Relaxed structures: TiMo3S4Se4

One point defect at a time was put into TiMo3S4Se4: S vacancy (site 1 of 4); Se vacancy (site 1 of 4). The perfect cell has 36 atoms. Its lattice was held, and the atoms relaxed.

A neutral S vacancy (site 1 of 4) in TiMo3S4Se4 (P3m1), 36-atom cell, relaxed in r2SCAN+D3(BJ):
{"group": "P31m", "cell": {"a": 5.666, "c": 25.215}, "sites": [["Mo", "1a", 0, 0, 0.122], ["Mo", "1a", 0, 0, 0.6319], ["Mo", "2b", "1/3", "2/3", 0.1221], ["Mo", "2b", "1/3", "2/3", 0.6318], ["Mo", "3c", 0, 0.3429, 0.3707], ["S", "1a", 0, 0, 0.8124], ["S", "2b", "1/3", "2/3", 0.3109], ["S", "2b", "1/3", "2/3", 0.8124], ["S", "3c", 0, 0.3334, 0.0622], ["S", "3c", 0, 0.3335, 0.6917], ["Se", "1a", 0, 0, 0.4327], ["Se", "1a", 0, 0, 0.9375], ["Se", "2b", "1/3", "2/3", 0.4384], ["Se", "2b", "1/3", "2/3", 0.9375], ["Se", "3c", 0, 0.3329, 0.5653], ["Se", "3c", 0, 0.333, 0.1886], ["Ti", "3c", 0, "1/3", 0.8702]]}

A neutral S vacancy (site 1 of 4) in TiMo3S4Se4 (P3m1), 36-atom cell, relaxed in rVV10:
{"group": "P31m", "cell": {"a": 5.753, "c": 25.389}, "sites": [["Mo", "1a", 0, 0, 0.1217], ["Mo", "1a", 0, 0, 0.6323], ["Mo", "2b", "1/3", "2/3", 0.1218], ["Mo", "2b", "1/3", "2/3", 0.6322], ["Mo", "3c", 0, 0.3449, 0.3703], ["S", "1a", 0, 0, 0.8122], ["S", "2b", "1/3", "2/3", 0.31], ["S", "2b", "1/3", "2/3", 0.8122], ["S", "3c", 0, 0.3334, 0.0617], ["S", "3c", 0, 0.3335, 0.6924], ["Se", "1a", 0, 0, 0.4327], ["Se", "1a", 0, 0, 0.9382], ["Se", "2b", "1/3", "2/3", 0.4391], ["Se", "2b", "1/3", "2/3", 0.9382], ["Se", "3c", 0, 0.3328, 0.5648], ["Se", "3c", 0, 0.333, 0.1892], ["Ti", "3c", 0, 0.3333, 0.8698]]}

A neutral Se vacancy (site 1 of 4) in TiMo3S4Se4 (P3m1), 36-atom cell, relaxed in r2SCAN+D3(BJ):
{"group": "P31m", "cell": {"a": 5.666, "c": 25.215}, "sites": [["Mo", "1a", 0, 0, 0.3708], ["Mo", "2b", "1/3", "2/3", 0.3707], ["Mo", "3c", 0, "2/3", 0.6317], ["Mo", "3c", 0, 0.6673, 0.1218], ["S", "1a", 0, 0, 0.0642], ["S", "1a", 0, 0, 0.6915], ["S", "2b", "1/3", "2/3", 0.0618], ["S", "2b", "1/3", "2/3", 0.6915], ["S", "3c", 0, 0.6663, 0.8123], ["S", "3c", 0, 0.667, 0.3109], ["Se", "1a", 0, 0, 0.5652], ["Se", "2b", "1/3", "2/3", 0.1886], ["Se", "2b", "1/3", "2/3", 0.5652], ["Se", "3c", 0, 0.6666, 0.4373], ["Se", "3c", 0, 0.6672, 0.9374], ["Ti", "1a", 0, 0, 0.8697], ["Ti", "2b", "1/3", "2/3", 0.8703]]}

A neutral Se vacancy (site 1 of 4) in TiMo3S4Se4 (P3m1), 36-atom cell, relaxed in rVV10:
{"group": "P31m", "cell": {"a": 5.753, "c": 25.389}, "sites": [["Mo", "1a", 0, 0, 0.3701], ["Mo", "2b", "1/3", "2/3", 0.3701], ["Mo", "3c", 0, 0.6658, 0.1217], ["Mo", "3c", 0, 0.6667, 0.6322], ["S", "1a", 0, 0, 0.064], ["S", "1a", 0, 0, 0.6923], ["S", "2b", "1/3", "2/3", 0.0612], ["S", "2b", "1/3", "2/3", 0.6924], ["S", "3c", 0, 0.6656, 0.8122], ["S", "3c", 0, 0.6669, 0.3099], ["Se", "1a", 0, 0, 0.5648], ["Se", "2b", "1/3", "2/3", 0.1895], ["Se", "2b", "1/3", "2/3", 0.5648], ["Se", "3c", 0, 0.6667, 0.4376], ["Se", "3c", 0, 0.6678, 0.9382], ["Ti", "1a", 0, 0, 0.8686], ["Ti", "2b", "1/3", "2/3", 0.8704]]}
